Relaxed structures: Ba3Ta4O12

The amount of S in Ba3Ta4O12 was varied, by putting it in place of one O atom in cells of 38 and 19 atoms. In each cell the atoms and the lattice relaxed.

Ba3Ta4O12 (Im-3m), relaxed in PBEsol:
{"group": "Im-3m", "cell": {"a": 8.059}, "sites": [["Ba", "6b", 0, 0, 0.5], ["O", "24h", 0, 0.2538, 0.2538], ["Ta", "8c", 0.25, 0.25, 0.25]]}

Ba3Ta4O12 (Im-3m), relaxed in HSE06:
{"group": "Im-3m", "cell": {"a": 8.071}, "sites": [["Ba", "6b", 0, 0, 0.5], ["O", "24h", 0, 0.2539, 0.2539], ["Ta", "8c", 0.25, 0.25, 0.25]]}

S substituting for O in Ba3Ta4O12 (Im-3m), 4.17% S, relaxed in r2SCAN:
{"group": "Amm2", "cell": {"a": 8.287, "b": 11.472, "c": 11.374}, "sites": [["Ba", "2a", 0, 0, 0.4999], ["Ba", "2b", 0.5, 0, 0.0018], ["Ba", "4d", 0, 0.2433, 0.2447], ["Ba", "4e", 0.5, 0.2436, 0.2494], ["O", "2a", 0, 0, 0.2533], ["O", "2b", 0.5, 0, 0.245], ["O", "2b", 0.5, 0, 0.7418], ["O", "4d", 0, 0.2486, 0.4944], ["O", "4e", 0.5, 0.2463, 0.5057], ["O", "8f", 0.2415, 0.1257, 0.6258], ["O", "8f", 0.2458, 0.126, 0.3718], ["O", "8f", 0.2535, 0.1269, 0.1252], ["O", "8f", 0.2808, 0.1307, 0.8726], ["S", "2a", 0, 0, 0.8084], ["Ta", "4c", 0.2494, 0, 0.2488], ["Ta", "4c", 0.2671, 0, 0.7459], ["Ta", "8f", 0.2525, 0.2498, 0.9976]]}

S substituting for O in Ba3Ta4O12 (Im-3m), 4.17% S, relaxed in PBEsol:
{"group": "Amm2", "cell": {"a": 8.237, "b": 11.426, "c": 11.335}, "sites": [["Ba", "2a", 0, 0, 0.4993], ["Ba", "2b", 0.5, 0, 0.0016], ["Ba", "4d", 0, 0.2437, 0.2447], ["Ba", "4e", 0.5, 0.2434, 0.2494], ["O", "2a", 0, 0, 0.2532], ["O", "2b", 0.5, 0, 0.2448], ["O", "2b", 0.5, 0, 0.7408], ["O", "4d", 0, 0.2493, 0.4937], ["O", "4e", 0.5, 0.2457, 0.5063], ["O", "8f", 0.2392, 0.1256, 0.6258], ["O", "8f", 0.2459, 0.1261, 0.3717], ["O", "8f", 0.2534, 0.127, 0.1251], ["O", "8f", 0.2817, 0.1305, 0.8723], ["S", "2a", 0, 0, 0.8128], ["Ta", "4c", 0.2493, 0, 0.2486], ["Ta", "4c", 0.2662, 0, 0.746], ["Ta", "8f", 0.2522, 0.2499, 0.9976]]}

S substituting for O in Ba3Ta4O12 (Im-3m), 4.17% S, relaxed in HSE06:
{"group": "Amm2", "cell": {"a": 8.274, "b": 11.438, "c": 11.35}, "sites": [["Ba", "2a", 0, 0, 0.5], ["Ba", "2b", 0.5, 0, 0.002], ["Ba", "4d", 0, 0.2434, 0.2446], ["Ba", "4e", 0.5, 0.2434, 0.2497], ["O", "2a", 0, 0, 0.2535], ["O", "2b", 0.5, 0, 0.245], ["O", "2b", 0.5, 0, 0.7428], ["O", "4d", 0, 0.2483, 0.4947], ["O", "4e", 0.5, 0.2469, 0.5054], ["O", "8f", 0.2425, 0.1258, 0.6256], ["O", "8f", 0.2458, 0.1262, 0.3718], ["O", "8f", 0.2536, 0.1269, 0.1253], ["O", "8f", 0.2801, 0.1305, 0.8727], ["S", "2a", 0, 0, 0.8056], ["Ta", "4c", 0.2493, 0, 0.2489], ["Ta", "4c", 0.2675, 0, 0.7459], ["Ta", "8f", 0.2525, 0.2498, 0.9977]]}

S substituting for O in Ba3Ta4O12 (Im-3m), 8.33% S, relaxed in r2SCAN:
19
Lattice="-4.3 3.9867 3.9867 4.2993 -4.0657 4.0649 4.2993 4.0649 -4.0657" pbc="T T T"
O 4.358 2.06 -2.03
Ta 6.34 2.071 -1.998
O 2.371 2.071 -0.015
O 6.201 2.073 -0.004
O 2.155 6.032 -0.022
Ba 4.261 4.046 0.052
S -0.002 1.698 1.71
Ta 2.322 2.032 2.045
Ta 6.277 2.013 2.026
O -2.145 4.031 1.979
O 2.121 4.037 1.983
O 4.358 -2.043 2.073
Ta 6.34 -2.011 2.084
O 2.371 -0.027 2.084
O 6.201 -0.016 2.086
O 4.289 2.058 2.071
O 2.121 1.971 4.049
Ba -0.032 3.962 3.974
Ba 4.261 0.04 4.058

S substituting for O in Ba3Ta4O12 (Im-3m), 8.33% S, relaxed in HSE06:
19
Lattice="-4.2949 3.9801 3.9801 4.2939 -4.0532 4.0521 4.2939 4.0521 -4.0532" pbc="T T T"
O 4.353 2.046 -2.019
Ta 6.335 2.061 -1.993
O 2.362 2.065 -0.014
O 6.199 2.066 -0.003
O 2.143 6.016 -0.016
Ba 4.255 4.034 0.053
S -0.003 1.715 1.728
Ta 2.321 2.027 2.04
Ta 6.265 2.01 2.023
O -2.151 4.024 1.976
O 2.126 4.029 1.981
O 4.353 -2.031 2.058
Ta 6.335 -2.005 2.074
O 2.362 -0.026 2.078
O 6.199 -0.016 2.079
O 4.282 2.047 2.059
Ba 4.255 0.04 4.047
O 2.126 1.968 4.042
Ba -0.032 3.955 3.968
